Computed properties of Ru2PtAgAl4 (R-3m)

This crystal was modelled from Ru2CoAgAl4 (R-3m; itself made from RuNiAl2 by substitution) by replacing Co by Pt.

We optimised the atoms and lattice with plane-wave PBE in VASP, keeping the symmetry. For comparison we relaxed it with the machine-learned potential SevenNet-0 and rSCAN (VASP).

Computing times, on virtual CPUs of a shared server
Method | k-points | One run
PBE (VASP) | 11×11×11 | 3.3 min on 1 CPU
rSCAN (VASP) | 11×11×11 | 2.5 min on 8 CPUs
SevenNet-0 | n/a | under 1 s on 1 CPU
One run is the wall time to compute the 8-atom cell from scratch, at fixed geometry with those k-points, plus any analysis of its bands, orbitals and charges, which differs between methods.

The density of states is a broadened average over interpolated bands, and can be 20% or more from the value at the Fermi level itself.

data_Ru2PtAgAl4
_symmetry_space_group_name_H-M 'R-3m'
_symmetry_Int_Tables_number 166
_cell_length_a 4.323
_cell_length_b 4.323
_cell_length_c 21.212
_cell_angle_alpha 90
_cell_angle_beta 90
_cell_angle_gamma 120
loop_
_atom_site_label
_atom_site_fract_x
_atom_site_fract_y
_atom_site_fract_z
Al1 0 0 0.3734
Al2 0 0 0.1229
Pt1 0 0 0
Ru1 0 0 0.2505
Ag1 0 0 0.5

At 0 K, SevenNet-0 finds no imaginary vibration in a supercell of 32 atoms.

Property | PBE | SevenNet-0 | rSCAN
Formation energy (eV/atom) | −0.572 | −0.616 | n/a
Volume per atom (Å³) | 14.31 | 14.30 | 13.99
Bulk modulus (GPa) | n/a | 171 | n/a
Density of states at E_F (states/eV per atom) | 0.59 | n/a | 0.56

It has no band gap in PBE, and the states at the Fermi level are mainly Ru d.